Relaxed structures: InGaPAs

In InGaPAs, every P atom was replaced by N or Sb. Each began in the structure of InGaPAs, and the atoms and the lattice relaxed within its symmetry.

InGaPAs (P3m1), relaxed in TPSS (VASP):
{"group": "P3m1", "cell": {"a": 4.1, "c": 6.808}, "sites": [["As", "1c", "2/3", "1/3", 0.357], ["Ga", "1c", "2/3", "1/3", 0.9941], ["In", "1a", 0, 0, 0.5106], ["P", "1a", 0, 0, 0.8894]]}

InGaNAs (P3m1), relaxed in TPSS (VASP):
{"group": "P3m1", "cell": {"a": 3.595, "c": 6.771}, "sites": [["As", "1c", "2/3", "1/3", 0.3362], ["Ga", "1c", "2/3", "1/3", 0.9585], ["In", "1a", 0, 0, 0.5653], ["N", "1a", 0, 0, 0.891]]}
